Relaxed structures: CaZnSi2O6

In CaZnSi2O6, every Zn atom was replaced by Mg or Cd. Each began in the structure of CaZnSi2O6, and the atoms and the lattice relaxed within its symmetry.

CaZnSi2O6 (C2/c), relaxed in LDA (VASP):
{"group": "C2/c", "cell": {"a": 9.729, "b": 8.796, "c": 5.21, "beta": 105.54}, "sites": [["Ca", "4e", 0, 0.3012, 0.75], ["O", "8f", 0.1151, 0.0901, 0.6436], ["O", "8f", 0.1392, 0.2466, 0.1725], ["O", "8f", 0.1478, 0.4785, 0.5086], ["Si", "8f", 0.2134, 0.4056, 0.2707], ["Zn", "4e", 0, 0.0928, 0.25]]}

CaZnSi2O6 (C2/c), relaxed in PBE+D3(BJ) (SIESTA):
{"group": "C2/c", "cell": {"a": 9.815, "b": 8.94, "c": 5.254, "beta": 105.08}, "sites": [["Ca", "4e", 0, 0.3041, 0.25], ["O", "8f", 0.1142, 0.0905, 0.1441], ["O", "8f", 0.1408, 0.2481, 0.6707], ["O", "8f", 0.1482, 0.475, 0.016], ["Si", "8f", 0.2144, 0.4053, 0.7735], ["Zn", "4e", 0, 0.0935, 0.75]]}

CaMgSi2O6 (C2/c), relaxed in LDA (VASP):
{"group": "C2/c", "cell": {"a": 9.674, "b": 8.769, "c": 5.211, "beta": 105.68}, "sites": [["Ca", "4e", 0, 0.3026, 0.75], ["Mg", "4e", 0, 0.0895, 0.25], ["O", "8f", 0.1143, 0.0891, 0.6416], ["O", "8f", 0.1377, 0.2455, 0.1754], ["O", "8f", 0.1474, 0.4799, 0.5065], ["Si", "8f", 0.2135, 0.4047, 0.2702]]}

CaCdSi2O6 (C2/c), relaxed in PBE+D3(BJ) (SIESTA):
{"group": "C2/c", "cell": {"a": 10.037, "b": 9.475, "c": 5.256, "beta": 102.13}, "sites": [["Ca", "4e", 0, 0.3093, 0.25], ["Cd", "4e", 0, 0.0952, 0.75], ["O", "8f", 0.1225, 0.1009, 0.1686], ["O", "8f", 0.1338, 0.2666, 0.6536], ["O", "8f", 0.1542, 0.4677, 0.0292], ["Si", "8f", 0.2119, 0.4081, 0.766]]}

CaCdSi2O6 (C2/c), held on the lattice of CaZnSi2O6, relaxed in LDA (VASP):
{"group": "C2/c", "cell": {"a": 9.73, "b": 8.796, "c": 5.21, "beta": 105.54}, "sites": [["Ca", "4e", 0, 0.3101, 0.75], ["Cd", "4e", 0, 0.0903, 0.25], ["O", "8f", 0.1228, 0.1039, 0.6651], ["O", "8f", 0.1396, 0.2497, 0.1471], ["O", "8f", 0.1455, 0.4718, 0.5029], ["Si", "8f", 0.209, 0.4059, 0.257]]}
